Relaxed structures: Hf3ZrC4

One point defect at a time was put into Hf3ZrC4: C vacancy (next to 4 Hf and 2 Zr); Zr vacancy. The perfect cell has 32 atoms. Its lattice was held, and the atoms relaxed.

Hf3ZrC4 (Cmmm), relaxed in PBEsol (GPAW):
{"group": "Cmmm", "cell": {"a": 6.547, "b": 9.258, "c": 3.274}, "sites": [["C", "4h", 0.2484, 0.5, 0.5], ["C", "4i", 0, 0.2508, 0], ["Hf", "2b", 0, 0.5, 0], ["Hf", "4f", 0.25, 0.25, 0.5], ["Zr", "2a", 0, 0, 0]]}

A neutral C vacancy (next to 4 Hf and 2 Zr) in Hf3ZrC4 (Cmmm), 32-atom cell, relaxed in PBEsol (GPAW):
{"group": "Fmm2", "cell": {"a": 6.548, "b": 18.516, "c": 13.094}, "sites": [["C", "4a", 0, 0, 0.3781], ["C", "4a", 0, 0, 0.6243], ["C", "4a", 0, 0, 0.8735], ["C", "8c", 0, 0.2487, 0.1258], ["C", "8c", 0, 0.25, 0.8742], ["C", "16e", 0.2481, 0.1239, 0.0007], ["C", "16e", 0.2483, 0.1247, 0.2494], ["Hf", "8b", 0.25, 0.25, 0.2507], ["Hf", "8c", 0, 0.1242, 0.625], ["Hf", "8c", 0, 0.1254, 0.3735], ["Hf", "8c", 0, 0.1255, 0.8765], ["Hf", "8c", 0, 0.1302, 0.125], ["Hf", "8d", 0.2423, 0, 0.497], ["Zr", "8b", 0.25, 0.25, 0.4992], ["Zr", "8d", 0.2424, 0, 0.7531]]}

A neutral Zr vacancy in Hf3ZrC4 (Cmmm), 32-atom cell, relaxed in PBEsol (GPAW):
{"group": "Fmmm", "cell": {"a": 6.548, "b": 13.094, "c": 18.516}, "sites": [["C", "8i", 0, 0, 0.1298], ["C", "8i", 0, 0, 0.3757], ["C", "16k", 0.25, 0.1244, 0.25], ["C", "16m", 0, 0.2484, 0.1244], ["C", "16o", 0.239, 0.1305, 0.5], ["Hf", "8h", 0, 0.2449, 0], ["Hf", "8i", 0, 0, 0.2505], ["Hf", "32p", 0.247, 0.1239, 0.124], ["Zr", "4b", 0, 0, 0.5], ["Zr", "8c", 0, 0.25, 0.25]]}
